Relaxed structures: W2MoS3Se3

Sheets with different numbers of layers were taken from layered W2MoS3Se3, stacked as in the bulk. Each sheet stands free in vacuum, and its atoms and in-plane lattice relaxed.

W2MoS3Se3 (Cm), relaxed in PBE+D3(BJ) (GPAW):
{"group": "Cm", "cell": {"a": 15.567, "b": 3.218, "c": 7.288, "beta": 112.86}, "sites": [["Mo", "2a", 0.002, 0, 0.9964], ["S", "2a", 0.003, 0.5, 0.2424], ["S", "2a", 0.2796, 0, 0.3092], ["S", "2a", 0.4426, 0.5, 0.6375], ["Se", "2a", 0.1182, 0.5, 0.9545], ["Se", "2a", 0.1597, 0, 0.5883], ["Se", "2a", 0.3309, 0.5, 0.9333], ["W", "2a", 0.1679, 0.5, 0.3282], ["W", "2a", 0.3335, 0, 0.6669]]}

A sheet of W2MoS3Se3 (Cm), 1 layer, relaxed in PBE+D3(BJ) (GPAW):
9
Lattice="3.2192 0 0 -1.6096 8.3459 0 0 0 16.4732" pbc="T T F"
Se 0 1.815 6.497
Se 1.61 4.672 6.504
S 0 7.419 6.733
W 1.61 2.782 8.201
W 0 5.57 8.248
Mo 1.61 8.34 8.259
S 0 1.884 9.751
S 1.61 4.613 9.767
Se 0 7.417 9.989

A sheet of W2MoS3Se3 (Cm), 2 layers, relaxed in PBE+D3(BJ) (GPAW):
18
Lattice="3.2182 0 0 -1.6091 8.3441 0 0 0 22.7468" pbc="T T F"
Se 0 1.818 6.484
Se 1.609 4.667 6.49
S 0 7.417 6.714
W 1.609 2.78 8.191
W 0 5.566 8.23
Mo 1.609 8.342 8.238
S 0 1.883 9.744
S 1.609 4.612 9.752
Se 0 7.417 9.957
Se 0 0.061 12.806
Se 0 5.531 12.789
S 1.609 2.795 13.016
W 1.609 0.953 14.543
Mo 0 3.715 14.546
W 1.609 6.505 14.486
S 0 5.606 16.037
S 1.609 8.334 16.059
Se 1.609 2.8 16.279
